Relaxed structures: Sn3Si5

Hydrostatic pressure was applied to Sn3Si5. The atoms and the lattice relaxed at each pressure.

Sn3Si5 (R3m), relaxed in r2SCAN (our DFT code):
{"group": "R3m", "cell": {"a": 4.152, "c": 40.79}, "sites": [["Si", "3a", 0, 0, 0.1255], ["Si", "3a", 0, 0, 0.1831], ["Si", "3a", 0, 0, 0.4418], ["Si", "3a", 0, 0, 0.6887], ["Si", "3a", 0, 0, 0.9359], ["Sn", "3a", 0, 0, 0.3778], ["Sn", "3a", 0, 0, 0.625], ["Sn", "3a", 0, 0, 0.8723]]}

Sn3Si5 (R3m), relaxed in PBEsol (our DFT code):
{"group": "R3m", "cell": {"a": 4.14, "c": 40.654}, "sites": [["Si", "3a", 0, 0, 0.0642], ["Si", "3a", 0, 0, 0.3113], ["Si", "3a", 0, 0, 0.558], ["Si", "3a", 0, 0, 0.817], ["Si", "3a", 0, 0, 0.8747], ["Sn", "3a", 0, 0, 0.1278], ["Sn", "3a", 0, 0, 0.375], ["Sn", "3a", 0, 0, 0.6221]]}

Sn3Si5 (R3m), relaxed in BLYP (VASP):
{"group": "R3m", "cell": {"a": 4.272, "c": 41.913}, "sites": [["Si", "3a", 0, 0, 0.1258], ["Si", "3a", 0, 0, 0.1829], ["Si", "3a", 0, 0, 0.442], ["Si", "3a", 0, 0, 0.6888], ["Si", "3a", 0, 0, 0.9358], ["Sn", "3a", 0, 0, 0.3778], ["Sn", "3a", 0, 0, 0.6249], ["Sn", "3a", 0, 0, 0.872]]}

Sn3Si5 (R3m), relaxed in MS1 (VASP):
{"group": "R3m", "cell": {"a": 4.155, "c": 40.879}, "sites": [["Si", "3a", 0, 0, 0.1256], ["Si", "3a", 0, 0, 0.183], ["Si", "3a", 0, 0, 0.4419], ["Si", "3a", 0, 0, 0.6886], ["Si", "3a", 0, 0, 0.9358], ["Sn", "3a", 0, 0, 0.3779], ["Sn", "3a", 0, 0, 0.6249], ["Sn", "3a", 0, 0, 0.8722]]}

Sn3Si5 (R3m), relaxed in r2SCAN+rVV10+SOC (our DFT code):
{"group": "R3m", "cell": {"a": 4.139, "c": 40.669}, "sites": [["Si", "3a", 0, 0, 0.0641], ["Si", "3a", 0, 0, 0.3114], ["Si", "3a", 0, 0, 0.5582], ["Si", "3a", 0, 0, 0.8169], ["Si", "3a", 0, 0, 0.8746], ["Sn", "3a", 0, 0, 0.1277], ["Sn", "3a", 0, 0, 0.375], ["Sn", "3a", 0, 0, 0.6222]]}

Sn3Si5 (R3m), relaxed in HSEsol (our DFT code):
{"group": "R3m", "cell": {"a": 4.119, "c": 40.449}, "sites": [["Si", "3a", 0, 0, 0.0641], ["Si", "3a", 0, 0, 0.3114], ["Si", "3a", 0, 0, 0.5582], ["Si", "3a", 0, 0, 0.8168], ["Si", "3a", 0, 0, 0.8746], ["Sn", "3a", 0, 0, 0.1277], ["Sn", "3a", 0, 0, 0.375], ["Sn", "3a", 0, 0, 0.6222]]}

Sn3Si5 (R3m), relaxed in HSE06 (our DFT code):
{"group": "R3m", "cell": {"a": 4.146, "c": 40.741}, "sites": [["Si", "3a", 0, 0, 0.0641], ["Si", "3a", 0, 0, 0.3114], ["Si", "3a", 0, 0, 0.5582], ["Si", "3a", 0, 0, 0.8168], ["Si", "3a", 0, 0, 0.8745], ["Sn", "3a", 0, 0, 0.1277], ["Sn", "3a", 0, 0, 0.375], ["Sn", "3a", 0, 0, 0.6223]]}

Sn3Si5 (R3m), relaxed in rev-vdW-DF2 (CP2K):
{"group": "R3m", "cell": {"a": 4.191, "c": 41.139}, "sites": [["Si", "3a", 0, 0, 0.1255], ["Si", "3a", 0, 0, 0.1829], ["Si", "3a", 0, 0, 0.4421], ["Si", "3a", 0, 0, 0.6888], ["Si", "3a", 0, 0, 0.9358], ["Sn", "3a", 0, 0, 0.378], ["Sn", "3a", 0, 0, 0.625], ["Sn", "3a", 0, 0, 0.872]]}

Sn3Si5 (R3m), at 2 GPa, relaxed in r2SCAN (our DFT code):
{"group": "R3m", "cell": {"a": 4.114, "c": 40.439}, "sites": [["Si", "3a", 0, 0, 0.0641], ["Si", "3a", 0, 0, 0.3113], ["Si", "3a", 0, 0, 0.5581], ["Si", "3a", 0, 0, 0.817], ["Si", "3a", 0, 0, 0.8747], ["Sn", "3a", 0, 0, 0.1277], ["Sn", "3a", 0, 0, 0.375], ["Sn", "3a", 0, 0, 0.6221]]}

Sn3Si5 (R3m), at 2 GPa, relaxed in PBEsol (our DFT code):
{"group": "R3m", "cell": {"a": 4.1, "c": 40.297}, "sites": [["Si", "3a", 0, 0, 0.1251], ["Si", "3a", 0, 0, 0.1829], ["Si", "3a", 0, 0, 0.442], ["Si", "3a", 0, 0, 0.6887], ["Si", "3a", 0, 0, 0.9358], ["Sn", "3a", 0, 0, 0.378], ["Sn", "3a", 0, 0, 0.6251], ["Sn", "3a", 0, 0, 0.8723]]}

Sn3Si5 (R3m), at 2 GPa, relaxed in BLYP (VASP):
{"group": "R3m", "cell": {"a": 4.219, "c": 41.428}, "sites": [["Si", "3a", 0, 0, 0.1256], ["Si", "3a", 0, 0, 0.1828], ["Si", "3a", 0, 0, 0.4421], ["Si", "3a", 0, 0, 0.6887], ["Si", "3a", 0, 0, 0.9358], ["Sn", "3a", 0, 0, 0.3779], ["Sn", "3a", 0, 0, 0.625], ["Sn", "3a", 0, 0, 0.8721]]}

Sn3Si5 (R3m), at 2 GPa, relaxed in MS1 (VASP):
{"group": "R3m", "cell": {"a": 4.116, "c": 40.53}, "sites": [["Si", "3a", 0, 0, 0.1254], ["Si", "3a", 0, 0, 0.183], ["Si", "3a", 0, 0, 0.442], ["Si", "3a", 0, 0, 0.6886], ["Si", "3a", 0, 0, 0.9358], ["Sn", "3a", 0, 0, 0.378], ["Sn", "3a", 0, 0, 0.625], ["Sn", "3a", 0, 0, 0.8722]]}

Sn3Si5 (R3m), at 2 GPa, relaxed in r2SCAN+rVV10+SOC (our DFT code):
{"group": "R3m", "cell": {"a": 4.102, "c": 40.33}, "sites": [["Si", "3a", 0, 0, 0.0641], ["Si", "3a", 0, 0, 0.3114], ["Si", "3a", 0, 0, 0.5581], ["Si", "3a", 0, 0, 0.817], ["Si", "3a", 0, 0, 0.8747], ["Sn", "3a", 0, 0, 0.1277], ["Sn", "3a", 0, 0, 0.3749], ["Sn", "3a", 0, 0, 0.6221]]}

Sn3Si5 (R3m), at 2 GPa, relaxed in HSEsol (our DFT code):
{"group": "R3m", "cell": {"a": 4.084, "c": 40.122}, "sites": [["Si", "3a", 0, 0, 0.0641], ["Si", "3a", 0, 0, 0.3113], ["Si", "3a", 0, 0, 0.5582], ["Si", "3a", 0, 0, 0.8169], ["Si", "3a", 0, 0, 0.8748], ["Sn", "3a", 0, 0, 0.1277], ["Sn", "3a", 0, 0, 0.3749], ["Sn", "3a", 0, 0, 0.6221]]}

Sn3Si5 (R3m), at 2 GPa, relaxed in HSE06 (our DFT code):
{"group": "R3m", "cell": {"a": 4.109, "c": 40.395}, "sites": [["Si", "3a", 0, 0, 0.1253], ["Si", "3a", 0, 0, 0.1831], ["Si", "3a", 0, 0, 0.4418], ["Si", "3a", 0, 0, 0.6886], ["Si", "3a", 0, 0, 0.9359], ["Sn", "3a", 0, 0, 0.3779], ["Sn", "3a", 0, 0, 0.625], ["Sn", "3a", 0, 0, 0.8723]]}

Sn3Si5 (R3m), at 2 GPa, relaxed in rev-vdW-DF2 (CP2K):
{"group": "R3m", "cell": {"a": 4.147, "c": 40.734}, "sites": [["Si", "3a", 0, 0, 0.1253], ["Si", "3a", 0, 0, 0.1828], ["Si", "3a", 0, 0, 0.4422], ["Si", "3a", 0, 0, 0.6888], ["Si", "3a", 0, 0, 0.9357], ["Sn", "3a", 0, 0, 0.3781], ["Sn", "3a", 0, 0, 0.625], ["Sn", "3a", 0, 0, 0.872]]}

Sn3Si5 (R3m), at 4 GPa, relaxed in r2SCAN (our DFT code):
{"group": "R3m", "cell": {"a": 4.08, "c": 40.129}, "sites": [["Si", "3a", 0, 0, 0.0642], ["Si", "3a", 0, 0, 0.3113], ["Si", "3a", 0, 0, 0.5581], ["Si", "3a", 0, 0, 0.817], ["Si", "3a", 0, 0, 0.8748], ["Sn", "3a", 0, 0, 0.1277], ["Sn", "3a", 0, 0, 0.3749], ["Sn", "3a", 0, 0, 0.622]]}

Sn3Si5 (R3m), at 4 GPa, relaxed in PBEsol (our DFT code):
{"group": "R3m", "cell": {"a": 4.065, "c": 39.983}, "sites": [["Si", "3a", 0, 0, 0.0642], ["Si", "3a", 0, 0, 0.3113], ["Si", "3a", 0, 0, 0.5579], ["Si", "3a", 0, 0, 0.8172], ["Si", "3a", 0, 0, 0.875], ["Sn", "3a", 0, 0, 0.1277], ["Sn", "3a", 0, 0, 0.3748], ["Sn", "3a", 0, 0, 0.6218]]}

Sn3Si5 (R3m), at 4 GPa, relaxed in BLYP (VASP):
{"group": "R3m", "cell": {"a": 4.174, "c": 41.022}, "sites": [["Si", "3a", 0, 0, 0.1254], ["Si", "3a", 0, 0, 0.1827], ["Si", "3a", 0, 0, 0.4421], ["Si", "3a", 0, 0, 0.6887], ["Si", "3a", 0, 0, 0.9358], ["Sn", "3a", 0, 0, 0.378], ["Sn", "3a", 0, 0, 0.625], ["Sn", "3a", 0, 0, 0.8721]]}

Sn3Si5 (R3m), at 4 GPa, relaxed in MS1 (VASP):
{"group": "R3m", "cell": {"a": 4.082, "c": 40.219}, "sites": [["Si", "3a", 0, 0, 0.1253], ["Si", "3a", 0, 0, 0.1829], ["Si", "3a", 0, 0, 0.442], ["Si", "3a", 0, 0, 0.6886], ["Si", "3a", 0, 0, 0.9358], ["Sn", "3a", 0, 0, 0.378], ["Sn", "3a", 0, 0, 0.6251], ["Sn", "3a", 0, 0, 0.8723]]}

Sn3Si5 (R3m), at 4 GPa, relaxed in r2SCAN+rVV10+SOC (our DFT code):
{"group": "R3m", "cell": {"a": 4.069, "c": 40.028}, "sites": [["Si", "3a", 0, 0, 0.0642], ["Si", "3a", 0, 0, 0.3114], ["Si", "3a", 0, 0, 0.558], ["Si", "3a", 0, 0, 0.817], ["Si", "3a", 0, 0, 0.8749], ["Sn", "3a", 0, 0, 0.1276], ["Sn", "3a", 0, 0, 0.3749], ["Sn", "3a", 0, 0, 0.622]]}

Sn3Si5 (R3m), at 4 GPa, relaxed in HSEsol (our DFT code):
{"group": "R3m", "cell": {"a": 4.052, "c": 39.832}, "sites": [["Si", "3a", 0, 0, 0.1251], ["Si", "3a", 0, 0, 0.1831], ["Si", "3a", 0, 0, 0.4419], ["Si", "3a", 0, 0, 0.6887], ["Si", "3a", 0, 0, 0.9359], ["Sn", "3a", 0, 0, 0.378], ["Sn", "3a", 0, 0, 0.6251], ["Sn", "3a", 0, 0, 0.8724]]}

Sn3Si5 (R3m), at 4 GPa, relaxed in HSE06 (our DFT code):
{"group": "R3m", "cell": {"a": 4.076, "c": 40.089}, "sites": [["Si", "3a", 0, 0, 0.1252], ["Si", "3a", 0, 0, 0.183], ["Si", "3a", 0, 0, 0.4419], ["Si", "3a", 0, 0, 0.6887], ["Si", "3a", 0, 0, 0.9358], ["Sn", "3a", 0, 0, 0.3779], ["Sn", "3a", 0, 0, 0.6251], ["Sn", "3a", 0, 0, 0.8723]]}

Sn3Si5 (R3m), at 4 GPa, relaxed in rev-vdW-DF2 (CP2K):
{"group": "R3m", "cell": {"a": 4.108, "c": 40.383}, "sites": [["Si", "3a", 0, 0, 0.1252], ["Si", "3a", 0, 0, 0.1827], ["Si", "3a", 0, 0, 0.4423], ["Si", "3a", 0, 0, 0.6888], ["Si", "3a", 0, 0, 0.9357], ["Sn", "3a", 0, 0, 0.3782], ["Sn", "3a", 0, 0, 0.6251], ["Sn", "3a", 0, 0, 0.872]]}

Sn3Si5 (R3m), at 8 GPa, relaxed in r2SCAN (our DFT code):
{"group": "R3m", "cell": {"a": 4.021, "c": 39.596}, "sites": [["Si", "3a", 0, 0, 0.0642], ["Si", "3a", 0, 0, 0.3113], ["Si", "3a", 0, 0, 0.5579], ["Si", "3a", 0, 0, 0.8172], ["Si", "3a", 0, 0, 0.875], ["Sn", "3a", 0, 0, 0.1276], ["Sn", "3a", 0, 0, 0.3748], ["Sn", "3a", 0, 0, 0.6218]]}

Sn3Si5 (R3m), at 8 GPa, relaxed in PBEsol (our DFT code):
{"group": "R3m", "cell": {"a": 4.004, "c": 39.448}, "sites": [["Si", "3a", 0, 0, 0.1247], ["Si", "3a", 0, 0, 0.1826], ["Si", "3a", 0, 0, 0.4423], ["Si", "3a", 0, 0, 0.6887], ["Si", "3a", 0, 0, 0.9356], ["Sn", "3a", 0, 0, 0.3784], ["Sn", "3a", 0, 0, 0.6253], ["Sn", "3a", 0, 0, 0.8723]]}

Sn3Si5 (R3m), at 8 GPa, relaxed in BLYP (VASP):
{"group": "R3m", "cell": {"a": 4.1, "c": 40.362}, "sites": [["Si", "3a", 0, 0, 0.0643], ["Si", "3a", 0, 0, 0.3113], ["Si", "3a", 0, 0, 0.5578], ["Si", "3a", 0, 0, 0.8174], ["Si", "3a", 0, 0, 0.8748], ["Sn", "3a", 0, 0, 0.1278], ["Sn", "3a", 0, 0, 0.3749], ["Sn", "3a", 0, 0, 0.6218]]}

Sn3Si5 (R3m), at 8 GPa, relaxed in MS1 (VASP):
{"group": "R3m", "cell": {"a": 4.023, "c": 39.722}, "sites": [["Si", "3a", 0, 0, 0.0642], ["Si", "3a", 0, 0, 0.3114], ["Si", "3a", 0, 0, 0.558], ["Si", "3a", 0, 0, 0.8172], ["Si", "3a", 0, 0, 0.875], ["Sn", "3a", 0, 0, 0.1275], ["Sn", "3a", 0, 0, 0.3747], ["Sn", "3a", 0, 0, 0.6219]]}

Sn3Si5 (R3m), at 8 GPa, relaxed in r2SCAN+rVV10+SOC (our DFT code):
{"group": "R3m", "cell": {"a": 4.011, "c": 39.51}, "sites": [["Si", "3a", 0, 0, 0.1249], ["Si", "3a", 0, 0, 0.1828], ["Si", "3a", 0, 0, 0.4421], ["Si", "3a", 0, 0, 0.6887], ["Si", "3a", 0, 0, 0.9358], ["Sn", "3a", 0, 0, 0.3782], ["Sn", "3a", 0, 0, 0.6252], ["Sn", "3a", 0, 0, 0.8724]]}

Sn3Si5 (R3m), at 8 GPa, relaxed in HSEsol (our DFT code):
{"group": "R3m", "cell": {"a": 3.997, "c": 39.329}, "sites": [["Si", "3a", 0, 0, 0.0642], ["Si", "3a", 0, 0, 0.3113], ["Si", "3a", 0, 0, 0.558], ["Si", "3a", 0, 0, 0.8171], ["Si", "3a", 0, 0, 0.8751], ["Sn", "3a", 0, 0, 0.1276], ["Sn", "3a", 0, 0, 0.3748], ["Sn", "3a", 0, 0, 0.6219]]}

Sn3Si5 (R3m), at 8 GPa, relaxed in HSE06 (our DFT code):
{"group": "R3m", "cell": {"a": 4.018, "c": 39.563}, "sites": [["Si", "3a", 0, 0, 0.0642], ["Si", "3a", 0, 0, 0.3113], ["Si", "3a", 0, 0, 0.558], ["Si", "3a", 0, 0, 0.8171], ["Si", "3a", 0, 0, 0.875], ["Sn", "3a", 0, 0, 0.1276], ["Sn", "3a", 0, 0, 0.3748], ["Sn", "3a", 0, 0, 0.6219]]}

Sn3Si5 (R3m), at 8 GPa, relaxed in rev-vdW-DF2 (CP2K):
{"group": "R3m", "cell": {"a": 4.042, "c": 39.794}, "sites": [["Si", "3a", 0, 0, 0.0644], ["Si", "3a", 0, 0, 0.3112], ["Si", "3a", 0, 0, 0.5576], ["Si", "3a", 0, 0, 0.8174], ["Si", "3a", 0, 0, 0.8751], ["Sn", "3a", 0, 0, 0.1279], ["Sn", "3a", 0, 0, 0.3748], ["Sn", "3a", 0, 0, 0.6216]]}
